Relaxed structures: InS

Biaxial strain was applied to InS in the (001) plane. Positive strain is tensile. The atoms and the rest of the lattice relaxed, so that the only stress is the imposed one.

InS (Pnnm), -1.6% biaxial strain in the (001) plane, relaxed in r2SCAN (VASP):
{"group": "Pnnm", "cell": {"a": 4.641, "b": 10.48, "c": 3.986}, "sites": [["In", "4g", 0.1304, 0.119, 0], ["S", "4g", 0.0321, 0.6531, 0]]}

InS (Pnnm), -1.6% biaxial strain in the (001) plane, relaxed in PBEsol (Quantum ESPRESSO) (doubtful: it relaxed to a cell whose proportions differ from the given one's by over 8%):
{"group": "Pnnm", "cell": {"a": 4.296, "b": 10.501, "c": 3.984}, "sites": [["In", "4g", 0.1245, 0.1202, 0], ["S", "4g", 0.0013, 0.6479, 0]]}

InS (Pnnm), -0.8% biaxial strain in the (001) plane, relaxed in r2SCAN (VASP):
{"group": "Pnnm", "cell": {"a": 4.679, "b": 10.565, "c": 3.974}, "sites": [["In", "4g", 0.1272, 0.1192, 0], ["S", "4g", 0.0372, 0.6542, 0]]}

InS (Pnnm), -0.8% biaxial strain in the (001) plane, relaxed in PBEsol (Quantum ESPRESSO) (doubtful: it relaxed to a cell whose proportions differ from the given one's by over 8%):
{"group": "Pnnm", "cell": {"a": 4.331, "b": 10.586, "c": 3.965}, "sites": [["In", "4g", 0.1219, 0.1202, 0], ["S", "4g", 0.0054, 0.6491, 0]]}

InS (Pnnm), +0.8% biaxial strain in the (001) plane, relaxed in r2SCAN (VASP):
{"group": "Pnnm", "cell": {"a": 4.754, "b": 10.736, "c": 3.952}, "sites": [["In", "4g", 0.1212, 0.1196, 0], ["S", "4g", 0.0477, 0.6565, 0]]}

InS (Pnnm), +0.8% biaxial strain in the (001) plane, relaxed in PBEsol (Quantum ESPRESSO) (doubtful: it relaxed to a cell whose proportions differ from the given one's by over 8%):
{"group": "Pnnm", "cell": {"a": 4.401, "b": 10.757, "c": 3.931}, "sites": [["In", "4g", 0.1175, 0.1201, 0], ["S", "4g", 0.0138, 0.6516, 0]]}

InS (Pnnm), +1.6% biaxial strain in the (001) plane, relaxed in r2SCAN (VASP):
{"group": "Pnnm", "cell": {"a": 4.792, "b": 10.821, "c": 3.943}, "sites": [["In", "4g", 0.1182, 0.1198, 0], ["S", "4g", 0.0534, 0.6577, 0]]}

InS (Pnnm), +1.6% biaxial strain in the (001) plane, relaxed in PBEsol (Quantum ESPRESSO) (doubtful: it relaxed to a cell whose proportions differ from the given one's by over 8%):
{"group": "Pnnm", "cell": {"a": 4.436, "b": 10.842, "c": 3.916}, "sites": [["In", "4g", 0.1155, 0.12, 0], ["S", "4g", 0.0184, 0.6529, 0]]}

InS (Pnnm), +1.6% biaxial strain in the (001) plane, other dimensions held, relaxed in r2SCAN (VASP):
{"group": "Pnnm", "cell": {"a": 4.792, "b": 10.821, "c": 3.962}, "sites": [["In", "4g", 0.118, 0.12, 0], ["S", "4g", 0.0553, 0.6579, 0]]}

InS (Pnnm), +1.6% biaxial strain in the (001) plane, other dimensions held, relaxed in PBEsol (Quantum ESPRESSO) (doubtful: it relaxed to a cell whose proportions differ from the given one's by over 8%):
{"group": "Pnnm", "cell": {"a": 4.436, "b": 10.842, "c": 3.946}, "sites": [["In", "4g", 0.1155, 0.1202, 0], ["S", "4g", 0.0214, 0.6531, 0]]}
